Relaxed structures: BaHgGeSe4

In BaHgGeSe4, one Ge atom in 4 was replaced by B or Si. All runs used one cell of 28 atoms, in which the atoms and the lattice relaxed.

BaHgGeSe4 (Ama2), relaxed in PBE (VASP):
{"group": "Ama2", "cell": {"a": 11.535, "b": 11.255, "c": 6.801}, "sites": [["Ba", "4a", 0, 0, 0.0025], ["Ge", "4b", 0.25, 0.2817, 0.0184], ["Hg", "4b", 0.25, 0.159, 0.5697], ["Se", "4b", 0.25, 0.0965, 0.2009], ["Se", "4b", 0.25, 0.4342, 0.2578], ["Se", "8c", 0.0848, 0.268, 0.8037]]}

B substituting for Ge in BaHgGeSe4 (Ama2), 1 in 4, spin-polarized, relaxed in PBE (VASP):
28
Lattice="0 -0.0082 6.7713 0 -11.2328 0.0136 11.3804 0 0" pbc="T T T"
Ba 0.054 -11.223 0.029
Ba 5.636 -11.223 0.029
Se 6.616 -8.218 1.358
Se 10.454 -8.218 1.358
Se 0.947 -2.986 1.38
Se 4.743 -2.986 1.38
Se 8.535 -0.756 1.639
Se 2.845 -10.269 1.721
Se 8.535 -4.548 2.049
Se 2.845 -6.95 2.105
Hg 2.845 -1.5 2.833
Hg 8.535 -9.489 2.924
B 2.845 -8.778 3.119
Ge 8.535 -2.462 3.285
Ba 0.047 -5.612 3.379
Ba 5.644 -5.612 3.379
Se 1.289 -8.775 4.508
Se 4.401 -8.775 4.508
Se 6.63 -2.607 4.74
Se 10.441 -2.607 4.74
Se 8.535 -6.367 5.044
Se 2.845 -4.923 5.097
Se 8.535 -10.153 5.446
Se 2.845 -1.109 5.432
Hg 2.845 -7.408 6.346
Hg 8.535 -3.823 6.324
Ge 8.535 -8.067 6.685
Ge 2.845 -3.165 6.692

Si substituting for Ge in BaHgGeSe4 (Ama2), 1 in 4, relaxed in PBE (VASP):
28
Lattice="0 -0.0053 6.7856 0 -11.2292 0.0089 11.5196 0 0" pbc="T T T"
Se 6.734 -8.212 1.341
Se 10.545 -8.212 1.341
Se 0.975 -3 1.35
Se 4.785 -3 1.35
Se 8.64 -0.741 1.635
Se 2.88 -10.434 1.716
Se 2.88 -6.776 2.049
Se 8.64 -4.536 2.036
Hg 8.64 -9.447 2.927
Hg 2.88 -1.766 2.93
Si 2.88 -8.769 3.271
Ge 8.64 -2.45 3.272
Ba 0.007 -5.621 3.38
Ba 5.753 -5.621 3.38
Se 1.024 -8.666 4.646
Se 4.735 -8.666 4.646
Se 6.733 -2.6 4.73
Se 10.547 -2.6 4.73
Se 8.64 -6.355 5.034
Se 2.88 -4.895 5.06
Se 8.64 -10.153 5.434
Se 2.88 -1.087 5.437
Hg 2.88 -7.428 6.303
Hg 8.64 -3.826 6.319
Ge 8.64 -8.065 6.668
Ge 2.88 -3.167 6.677
Ba 0.014 -11.216 6.787
Ba 5.746 -11.216 6.787
